Relaxed structures: CdHgSe2

The crystal structure of CdHgSe2 was changed from Pmn21 to P-4m2 or R3m. The composition was held, and the atoms and the lattice relaxed within each structure's symmetry.

CdHgSe2 (Pmn21), relaxed in PBEsol (Quantum ESPRESSO):
{"group": "Pmn2_1", "cell": {"a": 4.328, "b": 8.646, "c": 6.111}, "sites": [["Cd", "2a", 0, 0.1246, 0], ["Hg", "2a", 0, 0.627, 0.9995], ["Se", "2a", 0, 0.3746, 0.2477], ["Se", "2a", 0, 0.8769, 0.2529]]}

CdHgSe2 (Pmn21), relaxed in LDA (VASP):
{"group": "Pmn2_1", "cell": {"a": 4.286, "b": 8.563, "c": 6.052}, "sites": [["Cd", "2a", 0, 0.1245, 0.9997], ["Hg", "2a", 0, 0.6272, 0.9998], ["Se", "2a", 0, 0.3742, 0.2472], ["Se", "2a", 0, 0.8774, 0.2532]]}
